Relaxed structures: Ba2ZrSnO6

A uniaxial stress strained Ba2ZrSnO6 along [110]. Positive strain is tensile. Indices refer to the conventional cell of the ordered crystal (P4/mmm). On the cubic axes of the simpler crystal in which Zr and Sn aren't told apart, [110] is of the type <100>. The atoms and the rest of the lattice relaxed, so that the only stress is the imposed one.

Ba2ZrSnO6 (P4/mmm), -2% uniaxial strain along [110], relaxed in PBEsol (GPAW):
{"group": "Cmmm", "cell": {"a": 8.113, "b": 8.32, "c": 4.189}, "sites": [["Ba", "4e", 0.25, 0.25, 0], ["O", "2a", 0, 0, 0], ["O", "2b", 0, 0.5, 0], ["O", "4h", 0.2486, 0, 0.5], ["O", "4j", 0, 0.2493, 0.5], ["Sn", "2d", 0, 0, 0.5], ["Zr", "2c", 0, 0.5, 0.5]]}

Ba2ZrSnO6 (P4/mmm), -1% uniaxial strain along [110], relaxed in PBEsol (GPAW):
{"group": "Cmmm", "cell": {"a": 8.196, "b": 8.299, "c": 4.179}, "sites": [["Ba", "4e", 0.25, 0.25, 0], ["O", "2a", 0, 0, 0], ["O", "2b", 0, 0.5, 0], ["O", "4h", 0.2488, 0, 0.5], ["O", "4j", 0, 0.2492, 0.5], ["Sn", "2d", 0, 0, 0.5], ["Zr", "2c", 0, 0.5, 0.5]]}

Ba2ZrSnO6 (P4/mmm), +1% uniaxial strain along [110], relaxed in PBEsol (GPAW):
{"group": "Cmmm", "cell": {"a": 8.259, "b": 8.361, "c": 4.161}, "sites": [["Ba", "4e", 0.25, 0.25, 0], ["O", "2a", 0, 0, 0], ["O", "2b", 0, 0.5, 0], ["O", "4h", 0.2489, 0, 0.5], ["O", "4j", 0, 0.2493, 0.5], ["Sn", "2d", 0, 0, 0.5], ["Zr", "2c", 0, 0.5, 0.5]]}

Ba2ZrSnO6 (P4/mmm), +2% uniaxial strain along [110], relaxed in PBEsol (GPAW):
{"group": "Cmmm", "cell": {"a": 8.241, "b": 8.444, "c": 4.153}, "sites": [["Ba", "4e", 0.25, 0.25, 0], ["O", "2a", 0, 0, 0], ["O", "2b", 0, 0.5, 0], ["O", "4h", 0.2488, 0, 0.5], ["O", "4j", 0, 0.2496, 0.5], ["Sn", "2d", 0, 0, 0.5], ["Zr", "2c", 0, 0.5, 0.5]]}

Ba2ZrSnO6 (P4/mmm), +2% uniaxial strain along [110], other dimensions held, relaxed in PBEsol (GPAW):
{"group": "Cmmm", "cell": {"a": 8.279, "b": 8.444, "c": 4.17}, "sites": [["Ba", "4e", 0.25, 0.25, 0], ["O", "2a", 0, 0, 0], ["O", "2b", 0, 0.5, 0], ["O", "4h", 0.2489, 0, 0.5], ["O", "4j", 0, 0.2495, 0.5], ["Sn", "2d", 0, 0, 0.5], ["Zr", "2c", 0, 0.5, 0.5]]}
